Relaxed structures: Na2WO4

Biaxial strain was applied to Na2WO4 in the (001) plane. Positive strain is tensile. The atoms and the rest of the lattice relaxed, so that the only stress is the imposed one.

Na2WO4 (Fd-3m), +0.8% biaxial strain in the (001) plane, relaxed in PBE (VASP):
{"group": "I4_1/amd", "origin": 2, "cell": {"a": 6.593, "c": 9.2}, "sites": [["Na", "8d", 0, 0, 0.5], ["O", "16h", 0, 0.0258, 0.7621], ["W", "4a", 0, 0.25, 0.875]]}

Na2WO4 (Fd-3m), +1.6% biaxial strain in the (001) plane, relaxed in PBE (VASP):
{"group": "I4_1/amd", "origin": 2, "cell": {"a": 6.645, "c": 9.155}, "sites": [["Na", "8d", 0, 0, 0.5], ["O", "16h", 0, 0.027, 0.7619], ["W", "4a", 0, 0.25, 0.875]]}

Na2WO4 (Fd-3m), +2.4% biaxial strain in the (001) plane, relaxed in PBE (VASP):
{"group": "I4_1/amd", "origin": 2, "cell": {"a": 6.697, "c": 9.111}, "sites": [["Na", "8d", 0, 0, 0.5], ["O", "16h", 0, 0.0283, 0.7617], ["W", "4a", 0, 0.25, 0.875]]}

Na2WO4 (Fd-3m), +2.4% biaxial strain in the (001) plane, other dimensions held, relaxed in PBE (VASP):
{"group": "I4_1/amd", "origin": 2, "cell": {"a": 6.697, "c": 9.25}, "sites": [["Na", "8d", 0, 0, 0.5], ["O", "16h", 0, 0.0287, 0.7627], ["W", "4a", 0, 0.25, 0.875]]}
